Relaxed structures: Nb5W4Mo

Films of Nb5W4Mo with (110) faces were cut to different thicknesses. Each has the bulk's composition, and bare surfaces. The in-plane lattice was held at the bulk's, and all atoms relaxed.

The (110) surface of Nb5W4Mo (P4/mmm), 4.5 Å film, relaxed in r2SCAN:
20
Lattice="16.1695 0 0 0 4.5577 0 0 0 15.2646" pbc="T T F"
Nb 0 2.279 6.411
Nb 3.264 2.279 6.461
Nb 12.905 2.279 6.461
Mo 8.085 0 6.6
Nb 6.48 2.279 6.555
Nb 9.69 2.279 6.555
W 1.596 0 6.729
W 4.826 0 6.653
W 11.343 0 6.653
W 14.574 0 6.729
W 1.596 2.279 8.536
W 14.574 2.279 8.536
W 4.826 2.279 8.611
W 11.343 2.279 8.611
Nb 6.48 0 8.71
Nb 9.69 0 8.71
Mo 8.085 2.279 8.665
Nb 3.264 0 8.803
Nb 12.905 0 8.803
Nb 0 0 8.853

The (110) surface of Nb5W4Mo (P4/mmm), 4.5 Å film, relaxed in PBEsol:
20
Lattice="16.0425 0 0 0 4.5292 0 0 0 15.2646" pbc="T T F"
Nb 0 2.265 6.436
Nb 3.229 2.265 6.479
Nb 12.813 2.265 6.479
Mo 8.021 0 6.629
Nb 6.426 2.265 6.553
Nb 9.617 2.265 6.553
W 1.587 0 6.714
W 4.794 0 6.658
W 11.249 0 6.658
W 14.456 0 6.714
W 1.587 2.265 8.551
W 4.794 2.265 8.607
Mo 8.021 2.265 8.635
W 11.249 2.265 8.607
W 14.456 2.265 8.551
Nb 6.426 0 8.712
Nb 9.617 0 8.712
Nb 0 0 8.828
Nb 3.229 0 8.786
Nb 12.813 0 8.786

The (110) surface of Nb5W4Mo (P4/mmm), 6.8 Å film, relaxed in r2SCAN:
30
Lattice="16.1695 0 0 0 4.5577 0 0 0 17.5292" pbc="T T F"
Mo 8.085 0 6.537
Nb 0 2.279 6.485
Nb 3.228 2.279 6.486
Nb 6.461 2.279 6.516
Nb 9.709 2.279 6.516
Nb 12.941 2.279 6.486
W 1.605 0 6.557
W 4.83 0 6.564
W 11.34 0 6.564
W 14.564 0 6.557
Nb 0 0 8.765
Nb 3.238 0 8.765
Nb 6.481 0 8.765
Nb 9.689 0 8.765
Nb 12.932 0 8.765
W 1.615 2.279 8.765
W 4.852 2.279 8.765
Mo 8.085 2.279 8.765
W 11.318 2.279 8.765
W 14.554 2.279 8.765
W 1.605 0 10.972
W 4.83 0 10.965
Mo 8.085 0 10.992
W 11.34 0 10.965
W 14.564 0 10.972
Nb 0 2.279 11.044
Nb 3.228 2.279 11.043
Nb 6.461 2.279 11.014
Nb 9.709 2.279 11.014
Nb 12.941 2.279 11.043

The (110) surface of Nb5W4Mo (P4/mmm), 6.8 Å film, relaxed in PBEsol:
30
Lattice="16.0425 0 0 0 4.5292 0 0 0 17.5292" pbc="T T F"
Nb 0 2.265 6.499
Nb 3.202 2.265 6.503
Nb 6.412 2.265 6.532
Nb 9.63 2.265 6.532
Nb 12.84 2.265 6.503
W 1.592 0 6.573
W 4.793 0 6.582
Mo 8.021 0 6.566
W 11.25 0 6.582
W 14.45 0 6.573
Nb 0 0 8.765
Nb 3.213 0 8.765
Nb 6.431 0 8.765
Nb 9.612 0 8.765
Nb 12.83 0 8.765
W 1.603 2.265 8.765
W 4.813 2.265 8.765
Mo 8.021 2.265 8.765
W 11.229 2.265 8.765
W 14.44 2.265 8.765
W 4.793 0 10.947
W 11.25 0 10.947
W 1.592 0 10.956
Mo 8.021 0 10.963
W 14.45 0 10.956
Nb 0 2.265 11.03
Nb 3.202 2.265 11.026
Nb 6.412 2.265 10.998
Nb 9.63 2.265 10.998
Nb 12.84 2.265 11.026

The (110) surface of Nb5W4Mo (P4/mmm), 9.1 Å film, relaxed in r2SCAN:
40
Lattice="16.1695 0 0 0 4.5577 0 0 0 19.7938" pbc="T T F"
Mo 8.085 0 6.542
Nb 0 2.279 6.489
Nb 3.237 2.279 6.494
Nb 6.468 2.279 6.527
Nb 9.702 2.279 6.527
Nb 12.932 2.279 6.494
W 1.612 0 6.582
W 4.841 0 6.58
W 11.329 0 6.58
W 14.558 0 6.582
W 1.616 2.279 8.735
W 4.851 2.279 8.74
Mo 8.085 2.279 8.737
W 11.319 2.279 8.74
W 14.553 2.279 8.735
Nb 0 0 8.76
Nb 3.237 0 8.758
Nb 6.48 0 8.754
Nb 9.689 0 8.754
Nb 12.932 0 8.758
Nb 0 2.279 11.034
Nb 3.237 2.279 11.036
Nb 6.48 2.279 11.04
Nb 9.689 2.279 11.04
Nb 12.932 2.279 11.036
W 1.616 0 11.058
W 4.851 0 11.054
Mo 8.085 0 11.056
W 11.319 0 11.054
W 14.553 0 11.058
W 1.612 2.279 13.212
W 4.841 2.279 13.214
W 11.329 2.279 13.214
W 14.558 2.279 13.212
Nb 0 0 13.304
Nb 3.237 0 13.299
Nb 6.468 0 13.267
Nb 9.702 0 13.267
Nb 12.932 0 13.299
Mo 8.085 2.279 13.252

The (110) surface of Nb5W4Mo (P4/mmm), 9.1 Å film, relaxed in PBEsol:
40
Lattice="16.0425 0 0 0 4.5292 0 0 0 19.7938" pbc="T T F"
Nb 0 2.265 6.516
Nb 3.21 2.265 6.52
Nb 12.832 2.265 6.52
W 1.6 0 6.6
W 4.805 0 6.603
Mo 8.021 0 6.581
W 11.238 0 6.603
W 14.442 0 6.6
Nb 6.418 2.265 6.551
Nb 9.625 2.265 6.551
W 1.603 2.265 8.744
W 4.813 2.265 8.75
Mo 8.021 2.265 8.746
W 11.229 2.265 8.75
W 14.439 2.265 8.744
Nb 0 0 8.766
Nb 3.212 0 8.765
Nb 6.43 0 8.763
Nb 9.612 0 8.763
Nb 12.83 0 8.765
W 1.603 0 11.049
W 4.813 0 11.044
Mo 8.021 0 11.048
W 11.229 0 11.044
W 14.439 0 11.049
Nb 0 2.265 11.028
Nb 3.212 2.265 11.029
Nb 6.43 2.265 11.031
Nb 9.612 2.265 11.031
Nb 12.83 2.265 11.029
Nb 6.418 0 13.243
Nb 9.625 0 13.243
W 1.6 2.265 13.193
W 4.805 2.265 13.191
Mo 8.021 2.265 13.213
W 11.238 2.265 13.191
W 14.442 2.265 13.193
Nb 0 0 13.278
Nb 3.21 0 13.274
Nb 12.832 0 13.274
